Relaxed structures: Co3Ni2Cu3

The amount of Fe in Co3Ni2Cu3 was varied, by putting it in place of one Co atom (next to 9 Co and 3 Ni) in cells of 32 and 16 atoms. In each cell the atoms and the lattice relaxed.

Fe substituting for Co (next to 9 Co and 3 Ni) in Co3Ni2Cu3 (R3m), 8.33% Fe, spin-polarized, relaxed in r2SCAN:
{"group": "R3m", "cell": {"a": 4.958, "c": 49.544}, "sites": [["Co", "3a", 0, 0, 0.0026], ["Co", "3a", 0, 0, 0.2498], ["Co", "9b", 0.001, 0.5005, 0.3756], ["Co", "9b", 0.1668, 0.3335, 0.3349], ["Co", "9b", 0.1668, 0.3337, 0.5831], ["Cu", "3a", 0, 0, 0.1247], ["Cu", "3a", 0, 0, 0.6256], ["Cu", "3a", 0, 0, 0.8739], ["Cu", "9b", 0.0006, 0.5003, 0.6258], ["Cu", "9b", 0.1667, 0.3334, 0.2073], ["Cu", "9b", 0.1667, 0.3335, 0.4579], ["Fe", "3a", 0, 0, 0.3756], ["Ni", "3a", 0, 0, 0.4991], ["Ni", "3a", 0, 0, 0.7493], ["Ni", "9b", 0.0001, 0.5001, 0.4992], ["Ni", "9b", 0.0013, 0.5007, 0.7495]]}

Fe substituting for Co (next to 9 Co and 3 Ni) in Co3Ni2Cu3 (R3m), 8.33% Fe, spin-polarized, relaxed in PBEsol:
{"group": "R3m", "cell": {"a": 4.931, "c": 48.9}, "sites": [["Co", "3a", 0, 0, 0.2499], ["Co", "3a", 0, 0, 0.4979], ["Co", "9b", 0.0003, 0.5002, 0.2499], ["Co", "9b", 0.0015, 0.5007, 0.4984], ["Co", "9b", 0.1671, 0.3342, 0.4584], ["Cu", "3a", 0, 0, 0.3754], ["Cu", "3a", 0, 0, 0.6255], ["Cu", "3a", 0, 0, 0.8744], ["Cu", "9b", 0, 0.5, 0.6255], ["Cu", "9b", 0, 0.5, 0.3755], ["Cu", "9b", 0.1668, 0.3335, 0.2076], ["Fe", "3a", 0, 0, 0.1249], ["Ni", "3a", 0, 0, 0.0006], ["Ni", "3a", 0, 0, 0.751], ["Ni", "9b", 0.1667, 0.3334, 0.3339], ["Ni", "9b", 0.1671, 0.3342, 0.0842]]}

Fe substituting for Co (next to 9 Co and 3 Ni) in Co3Ni2Cu3 (R3m), 16.7% Fe, spin-polarized, relaxed in r2SCAN:
16
Lattice="-2.4799 0 0 1.24 -2.1477 0 1.24 -0.7159 33.1478" pbc="T T T"
Co 1.24 -2.148 0.114
Co -1.24 -0.716 2.084
Ni 0 -1.432 4.09
Cu 1.24 -2.148 6.159
Ni -1.24 -0.716 8.2
Cu 0 -1.432 10.253
Co 1.24 -2.148 12.358
Cu -1.24 -0.716 14.472
Co 0 -1.432 16.592
Fe 1.24 -2.148 18.733
Ni -1.24 -0.716 20.753
Cu 0 -1.432 22.833
Ni 1.24 -2.148 24.873
Cu -1.24 -0.716 26.924
Co 0 -1.432 29.029
Cu 1.24 -2.148 31.141

Fe substituting for Co (next to 9 Co and 3 Ni) in Co3Ni2Cu3 (R3m), 16.7% Fe, spin-polarized, relaxed in PBEsol:
16
Lattice="-2.4668 0 0 1.2334 -2.1363 0 1.2334 -0.7121 32.6444" pbc="T T T"
Co 1.233 -2.136 0.096
Co -1.233 -0.712 2.035
Ni 0 -1.424 4.029
Cu 1.233 -2.136 6.083
Ni -1.233 -0.712 8.118
Cu 0 -1.424 10.156
Co 1.233 -2.136 12.222
Cu -1.233 -0.712 14.288
Co 0 -1.424 16.368
Fe 1.233 -2.136 18.386
Ni -1.233 -0.712 20.38
Cu 0 -1.424 22.444
Ni 1.233 -2.136 24.478
Cu -1.233 -0.712 26.517
Co 0 -1.424 28.584
Cu 1.233 -2.136 30.65
